Trigonal Sr2SH2 from first principles

Sr2SH2 was modelled from Ba2SH2 (P-3m1) by replacing Ba by Sr.

VASP relaxed the cell in HSE06, with PBE PAW potentials (H, S, Sr_sv), a 520 eV cutoff, Gaussian smearing of 0.02 eV, 25% exact exchange screened at 0.2 1/Å, and energies, forces and stresses corrected to twice the k-points along each axis by r2SCAN's change. That geometry also served for RPA@r2SCAN (VASP). A copy was also relaxed with r2SCAN (VASP) and the machine-learned potential PET-OMAD-S.

Computing times, on virtual CPUs of a shared Intel Xeon server
Method | k-points | One run
HSE06 (VASP) | 5×5×3 | not given
r2SCAN (VASP) | 7×7×4 | not given
rSCAN (Quantum ESPRESSO) | 7×7×4 | 97 s on 1 CPU
SCAN+rVV10 (VASP) | 7×7×4 | not given
r2SCANh (VASP) | 4×4×2 | not given
RPA@r2SCAN (VASP) | n/a | not given
HSE06+BSE (VASP) | 8×8×4 | not given
PET-OMAD-S | n/a | under 1 s on 1 CPU
One run is the wall time to compute the 5-atom cell from scratch, at fixed geometry with those k-points, plus any analysis of its bands, orbitals and charges, which differs between methods. Semilocal runs correct the energies, forces and stresses of HSE06 (VASP) for a coarse k-mesh, and a single run's time leaves them out. The time of a method with +BSE in its name includes its semilocal bands and screening, but not the run whose gap it borrows. The RPA's time for a cell covers about twenty starts of its program, on the primitive cell and several k-meshes, which count as one run.

The formation energy's elemental references include the S8 molecule. The RPA's numerical error is about 5 meV per atom in a crystal with a clear gap and 15 in one without, or at times three times that, so it doesn't resolve smaller differences.

Trigonal, P-3m1 (No. 164), with a = 4.213 Å, c = 6.873 Å
H 2d (2/3, 1/3, 0.381)
S 1a (0, 0, 0)
Sr 2d (1/3, 2/3, 0.254)

Sr has 4 H at 2.51 to 2.58 and 3 S at 2.99 Å.

Property | Method and value
Band gap (eV) | HSE06 gives 2.83, r2SCAN gives 2.25
Formation energy (eV/atom) | HSE06 gives −1.262, r2SCAN gives −1.362, RPA@r2SCAN gives −1.394, PET-OMAD-S gives −1.216
Volume per atom (Å³) | HSE06 gives 21.13, r2SCAN gives 21.21, PET-OMAD-S gives 20.39
Bulk modulus (GPa) | PET-OMAD-S gives 41
Harmonic-mean electron mass (m_e) | r2SCAN gives 0.608
Harmonic-mean hole mass (m_e) | r2SCAN gives 0.58
Shear modulus (GPa) | PET-OMAD-S gives 27

In HSE06 the gap is indirect; the valence edge is mainly S p and H s. Excitons were added by the Bethe-Salpeter equation (HSE06+BSE, in VASP), on r2SCAN bands moved rigidly to the gap of HSE06. In tests, such excitons' binding energies lay 10 to 90% above those of published calculations. The ions are held still. In a polar crystal their screening weakens the real binding, at times severalfold if it is well under 1 eV. The equation's k-mesh and limited bands can put its refractive index 5% off, or 10% near the absorption edge. HSE06's gap is often 1 to 3 eV too narrow in a wide-gap crystal, and about 1 eV in a thin film, which puts the excitons too low by as much, and an index up to 15% too high. In HSE06+BSE, the lowest direct exciton's binding energy is 0.68 eV, the lowest bright exciton's energy is 3.35 eV and the mean refractive index at 589 nm is 2.26. The binding energy counts from the smallest direct gap, and that exciton is bright.

At 0 K, PBEsol in the program Quantum ESPRESSO finds no imaginary vibration at the zone centre.